ScHf2Zr3N6 (C2/m)

The starting structure is a calculated one from the Alexandria database (agm004620189).

The geometry is from r2SCAN (our DFT code, 500 eV cutoff) under symmetry constraints. Single-point runs followed with the hybrid HSE06 (our DFT code). Values from PBEsol (our DFT code) and the machine-learned potential PET-OMAD-S follow a separate relaxation.

Computing times, on virtual CPUs of a shared AMD EPYC server
Method | k-points | One run
r2SCAN (our DFT code) | 8×8×7 | 2.3 min on 1 CPU
r2SCAN (VASP) | 8×8×7 | not given
PBEsol (our DFT code) | 8×8×7 | 96 s on 1 CPU
r2SCAN+SOC (our DFT code) | 8×8×7 | 2.4 min on 4 CPUs
HSE06 (our DFT code) | 8×8×7 | 96 s on 12 CPUs
HISS (our DFT code) | 8×8×7 | 74 s on 12 CPUs
PET-OMAD-S | n/a | under 1 s on 1 CPU
One run is the wall time to compute the 12-atom cell from scratch, at fixed geometry with those k-points, plus any analysis of its bands, orbitals and charges, which differs between methods.

HSE06 tends to make a metal's bands too wide and its moments too large, so a GGA is often nearer to measurement. The density of states is a broadened average over interpolated bands, and can be 20% or more from the value at the Fermi level itself.

Formation energy (eV/atom): r2SCAN gives −1.999, PBEsol gives −1.971, PET-OMAD-S gives −2.020
Volume per atom (Å³): r2SCAN gives 11.77, PBEsol gives 11.54, PET-OMAD-S gives 11.52
Bulk modulus (GPa): PBEsol gives 265, PET-OMAD-S gives 246
Density of states within 0.4 eV of E_F (states/eV per atom): r2SCAN gives 0.27, HSE06 gives 0.23, PBEsol gives 0.28
Shear modulus (GPa): PBEsol gives 166, PET-OMAD-S gives 150
Debye temperature from elasticity (K): PBEsol gives 624, PET-OMAD-S gives 594

It has no band gap in r2SCAN. It has none in HSE06 or HISS either.

At 0 K, PBEsol finds no imaginary vibration at the zone centre.

The crystal is monoclinic (C2/m). Its primitive cell in POSCAR format:
ScHf2Zr3N6
1.0
2.7809 -4.8153 -0.0031
2.7809 4.8153 -0.0031
-1.8443 0 5.2773
N Sc Zr Hf
6 1 3 2
Direct
0.2544 0.2544 0.7614
0.7456 0.7456 0.2386
0.0804 0.4153 0.2422
0.9196 0.5847 0.7578
0.5847 0.9196 0.7578
0.4153 0.0804 0.2422
0 0 0
0.5 0.5 0.5
0.8363 0.1637 0.5
0.1637 0.8363 0.5
0.6663 0.3337 0
0.3337 0.6663 0